Zn2Cd3Se4S (Imm2)

Zn2Cd3Se4S was modelled from Pb2Cd3S5 (Imm2; itself made from CdS by substitution) by replacing Pb by Zn, then replacing 80% of the S by Se in an ordered pattern.

The geometry is from HSE06 (VASP, 450 eV cutoff) under symmetry constraints. Single-point runs followed with G0W0@HSE06 (VASP). Values from r2SCAN (VASP) follow a separate relaxation.

Computing times, on virtual CPUs of a shared AMD EPYC server
Method | k-points | One run
HSE06 (VASP) | 3×3×3 | 5.1 min on 16 CPUs
r2SCAN (VASP) | 7×7×7 | 3.6 min on 16 CPUs
G0W0@HSE06 (VASP) | 2×2×2 | 32 min on 16 CPUs
evGW0@r2SCAN (VASP) | 2×2×2 | 16 min on 16 CPUs
One run is the wall time to compute the 10-atom cell from scratch, at fixed geometry with those k-points, plus any analysis of its bands, orbitals and charges, which differs between methods. Semilocal runs correct the energies, forces and stresses of HSE06 (VASP) for a coarse k-mesh, and a single run's time leaves them out.

The G0W0@HSE06 gap is rough, as its basis and k-mesh aren't fully converged. The formation energy's elemental references include the S8 molecule. The HSE06 k-mesh is coarse, which can put its gap about 0.1 eV off.

The crystal is orthorhombic (Imm2). Its primitive cell in POSCAR format:
Zn2Cd3Se4S
1.0
-4.1634 0 0
0 0 -5.9338
2.0817 -10.4231 -2.9669
Se S Cd Zn
4 1 3 2
Direct
0.4028 0.3241 0.8055
0.5972 0.1296 0.1945
0.1919 0.5731 0.3837
0.8081 0.9568 0.6163
0 0.77 0
0.6993 0.2939 0.3986
0.3007 0.6925 0.6014
0.5 0.5169 0
0.0931 0.9036 0.1861
0.9069 0.0897 0.8139

At 0 K, the machine-learned potential MACE-MPA-0 finds no imaginary vibration in a supercell of 80 atoms.

Band gap (eV): HSE06 gives 1.79, G0W0@HSE06 gives 2.09, r2SCAN gives 1.27
Formation energy (eV/atom): HSE06 gives −0.794, r2SCAN gives −0.795
Volume per atom (Å³): HSE06 gives 25.75, r2SCAN gives 25.53
Harmonic-mean electron mass (m_e): r2SCAN gives 0.115

In HSE06 the gap is direct; the valence edge is mainly Se p; the conduction edge is mainly Se s, Cd s and Zn s. The self-consistent evGW0@r2SCAN in the program VASP gives a band gap of 1.91 eV. Local-orbital LDA in the program SIESTA disagrees on the band gap, giving 0.65 eV. PBEsol in the program VASP disagrees on the band gap, giving 0.71 eV.